Relaxed structures: Pb2GeSiO8

Biaxial strain was applied to Pb2GeSiO8 in the (010) plane. Positive strain is tensile. Indices refer to the conventional cell of the ordered crystal (Cmm2). On the tetragonal axes of the simpler crystal in which Si and Ge aren't told apart, (010) is of the type {110}. The atoms and the rest of the lattice relaxed, so that the only stress is the imposed one.

Pb2GeSiO8 (Cmm2), +0.5% biaxial strain in the (010) plane, relaxed in PBEsol:
{"group": "Cmm2", "cell": {"a": 6.547, "b": 6.565, "c": 6.276}, "sites": [["Ge", "2a", 0, 0, 0.4833], ["O", "4d", 0.1797, 0, 0.722], ["O", "4d", 0.2123, 0, 0.2751], ["O", "4e", 0, 0.3032, 0.4632], ["O", "4e", 0, 0.3242, 0.0398], ["Pb", "2a", 0, 0, 0.013], ["Pb", "2b", 0, 0.5, 0.7414], ["Si", "2b", 0, 0.5, 0.262]]}

Pb2GeSiO8 (Cmm2), +1% biaxial strain in the (010) plane, relaxed in PBEsol:
{"group": "Cmm2", "cell": {"a": 6.535, "b": 6.598, "c": 6.307}, "sites": [["Ge", "2a", 0, 0, 0.4832], ["O", "4d", 0.1794, 0, 0.722], ["O", "4d", 0.212, 0, 0.2752], ["O", "4e", 0, 0.3036, 0.4631], ["O", "4e", 0, 0.3244, 0.0398], ["Pb", "2a", 0, 0, 0.0132], ["Pb", "2b", 0, 0.5, 0.7412], ["Si", "2b", 0, 0.5, 0.2621]]}

Pb2GeSiO8 (Cmm2), +1.5% biaxial strain in the (010) plane, relaxed in PBEsol:
{"group": "Cmm2", "cell": {"a": 6.522, "b": 6.631, "c": 6.338}, "sites": [["Ge", "2a", 0, 0, 0.4831], ["O", "4d", 0.1792, 0, 0.7219], ["O", "4d", 0.2118, 0, 0.2754], ["O", "4e", 0, 0.304, 0.4631], ["O", "4e", 0, 0.3247, 0.0398], ["Pb", "2a", 0, 0, 0.0134], ["Pb", "2b", 0, 0.5, 0.7409], ["Si", "2b", 0, 0.5, 0.2622]]}

Pb2GeSiO8 (Cmm2), +1.5% biaxial strain in the (010) plane, other dimensions held, relaxed in PBEsol:
{"group": "Cmm2", "cell": {"a": 6.56, "b": 6.631, "c": 6.338}, "sites": [["Ge", "2a", 0, 0, 0.4832], ["O", "4d", 0.1792, 0, 0.7219], ["O", "4d", 0.2113, 0, 0.2754], ["O", "4e", 0, 0.3044, 0.4629], ["O", "4e", 0, 0.3248, 0.0401], ["Pb", "2a", 0, 0, 0.0134], ["Pb", "2b", 0, 0.5, 0.741], ["Si", "2b", 0, 0.5, 0.2621]]}
